Relaxed structures: Gd2BiO2

Films of Gd2BiO2 with (100) faces were cut to different thicknesses. Each has the bulk's composition, and bare surfaces. The in-plane lattice was held at the bulk's, and all atoms relaxed.

The (100) surface of Gd2BiO2 (I4/mmm), 3.9 Å film, spin-polarized, relaxed in PBEsol:
10
Lattice="13.4799 0 0 0 3.8711 0 0 0 14.9355" pbc="T T F"
Bi 6.74 1.936 6.049
O 2.874 0 6.57
O 10.606 0 6.57
Gd 2.057 1.936 7.228
Gd 11.423 1.936 7.228
Gd 4.683 0 7.707
Gd 8.797 0 7.707
O 3.866 1.936 8.365
O 9.614 1.936 8.365
Bi 0 0 8.886

The (100) surface of Gd2BiO2 (I4/mmm), 3.9 Å film, spin-polarized, relaxed in r2SCAN:
10
Lattice="13.6372 0 0 0 3.9083 0 0 0 14.9355" pbc="T T F"
Bi 6.819 1.954 5.996
O 2.881 0 6.583
O 10.756 0 6.583
Gd 2.082 1.954 7.275
Gd 11.555 1.954 7.275
Gd 4.737 0 7.66
Gd 8.9 0 7.66
O 3.938 1.954 8.353
O 9.7 1.954 8.353
Bi 0 0 8.94

The (100) surface of Gd2BiO2 (I4/mmm), 5.8 Å film, spin-polarized, relaxed in PBEsol:
15
Lattice="13.4799 0 0 0 3.8711 0 0 0 16.871" pbc="T T F"
O 3.1 0 6.448
O 10.379 0 6.448
Gd 2.152 1.936 6.59
Gd 11.328 1.936 6.59
Bi 6.74 1.936 6.95
Bi 0 0 8.435
Gd 4.37 0 8.435
Gd 9.11 0 8.435
O 3.221 1.936 8.435
O 10.259 1.936 8.435
Bi 6.74 1.936 9.921
Gd 2.152 1.936 10.281
Gd 11.328 1.936 10.281
O 3.1 0 10.423
O 10.379 0 10.423

The (100) surface of Gd2BiO2 (I4/mmm), 5.8 Å film, spin-polarized, relaxed in r2SCAN:
15
Lattice="13.6372 0 0 0 3.9083 0 0 0 16.871" pbc="T T F"
O 3.124 0 6.441
O 10.514 0 6.441
Gd 2.176 1.954 6.585
Gd 11.461 1.954 6.585
Bi 6.819 1.954 6.94
Bi 0 0 8.435
Gd 4.417 0 8.435
Gd 9.22 0 8.435
O 3.267 1.954 8.435
O 10.37 1.954 8.435
Bi 6.819 1.954 9.931
Gd 2.176 1.954 10.286
Gd 11.461 1.954 10.286
O 3.124 0 10.43
O 10.514 0 10.43

The (100) surface of Gd2BiO2 (I4/mmm), 7.7 Å film, spin-polarized, relaxed in PBEsol:
20
Lattice="13.4799 0 0 0 3.8711 0 0 0 18.8065" pbc="T T F"
O 2.985 0 6.454
O 10.495 0 6.454
Gd 2.033 1.936 6.722
Gd 11.447 1.936 6.722
Bi 6.74 1.936 7.01
Gd 4.382 0 8.257
Gd 9.098 0 8.257
O 3.263 1.936 8.455
O 10.217 1.936 8.455
Bi 0 0 8.638
Bi 6.74 1.936 10.169
O 3.477 0 10.352
O 10.002 0 10.352
Gd 2.358 1.936 10.549
Gd 11.122 1.936 10.549
Bi 0 0 11.796
Gd 4.707 0 12.084
Gd 8.773 0 12.084
O 3.755 1.936 12.353
O 9.725 1.936 12.353

The (100) surface of Gd2BiO2 (I4/mmm), 7.7 Å film, spin-polarized, relaxed in r2SCAN:
20
Lattice="13.6372 0 0 0 3.9083 0 0 0 18.8065" pbc="T T F"
O 2.986 0 6.439
O 10.651 0 6.439
Gd 2.031 1.954 6.708
Gd 11.606 1.954 6.708
Bi 6.819 1.954 6.997
Gd 4.409 0 8.237
Gd 9.228 0 8.237
O 3.293 1.954 8.447
O 10.344 1.954 8.447
Bi 0 0 8.68
Bi 6.819 1.954 10.126
O 3.525 0 10.36
O 10.112 0 10.36
Gd 2.409 1.954 10.569
Gd 11.228 1.954 10.569
Bi 0 0 11.81
Gd 4.788 0 12.098
Gd 8.849 0 12.098
O 3.832 1.954 12.368
O 9.805 1.954 12.368
